Crystal record: Ag2NiGeO4 (Pc)

The starting structure is that of Li2ZnGeO4 (Pc), with Zn replaced by Ni, and Li replaced by Ag.

Method
VASP relaxed the atoms and the lattice in PBE+U, with PBE PAW potentials (O, Ni_pv, Ge_d, Ag), a 520 eV cutoff, Gaussian smearing of 0.05 eV, U = 6.2 eV on Ni d and 5×4×3 k-points along the computed cell's own vectors. r2SCAN was run once at that geometry, with no U, from the same starting spins. The spins are collinear and spin–orbit coupling is left out, so no moment has an orbital part. An atom's moment is the part within a sphere round it, so the atoms' moments needn't add up to the cell's. In a test, such moments on V to Ni lay typically 0.2 to 0.4 μB from measured ordered moments. In a test, a search of spin orders like the one below ended with antiparallel spins for three in four known antiferromagnets, and with parallel ones for seven in eight ferromagnets.

Computing times, on virtual CPUs of a shared server
Method | k-points | Work | Runs | Total CPU time
PBE+U (VASP) | 5×4×3 | 1 cell of 16 atoms, relaxed | 9 | 3.6 h
r2SCAN (VASP) | 5×4×3 | 1 cell of 16 atoms, fixed geometry | 1 | 41 min
A total includes any relaxation, mostly from another method's geometry, and further runs for band edges, spin states, other properties or references, whose cells and meshes can differ.

The PBE+U formation energy is against the pure elements, each relaxed by the same method but with no U on Ni. It includes the fitted corrections of Wang et al. (2021) that the Materials Project uses: −0.687 eV for each O and −2.541 eV for each Ni. In a test on known compounds, such values lay typically 0.05 eV per atom from measured enthalpies, and over 0.18 in one case of ten. It doesn't show whether the crystal is stable against other compounds.

Structure
The crystal is monoclinic (Pc). Its 16-atom cell in POSCAR format:
Ag2NiGeO4
1.0
5.8676 0 0.1159
0 5.5112 0
-5.687 0 6.8701
O Ni Ge Ag
8 2 2 4
Direct
0.6702 0.2091 0.9623
0.951 0.701 0.2926
0.6702 0.7909 0.4623
0.951 0.299 0.7926
0.1069 0.1294 0.5275
0.1069 0.8706 0.0275
0.2857 0.653 0.7088
0.2857 0.347 0.2088
0.2626 0.6896 0.2663
0.2626 0.3104 0.7663
0.0031 0.8176 0.4989
0.0031 0.1824 0.9989
0.4961 0.8195 0.0169
0.6983 0.6885 0.7279
0.6983 0.3115 0.2279
0.4961 0.1805 0.5169

Spin moments in μB, in the same order of atoms:
PBE+U: 0.03 0.02 0.03 0.02 0.03 0.03 0.03 0.03 1.79 1.79 0.01 0.01 0.01 0.01 0.01 0.01
r2SCAN: 0.06 0.03 0.06 0.03 0.06 0.06 0.06 0.06 1.67 1.67 0.01 0.01 0.01 0.02 0.02 0.01

Results
Property | Method and value
Net spin moment of the 16-atom cell | PBE+U gives 4.00 μB, r2SCAN gives 4.02 μB
Formation energy | PBE+U gives −1.165 eV/atom
Volume | PBE+U gives 14.11 Å³ per atom

In PBE+U the state given has parallel spins, and a gap at the computed k-points. Its spins started with sizes of 3 μB on Ni. The crystal was first relaxed from a start with parallel spins, and one other pattern of signs was then tried at that geometry. The first state is the one given. The other had antiparallel spins that cancel, and lay within 1 meV per atom of Ni of it, above or below. So small a difference leaves the true order open. The relaxation kept the symmetry of the atoms and their starting spins. Any distortions of under 0.02 Å were then averaged out.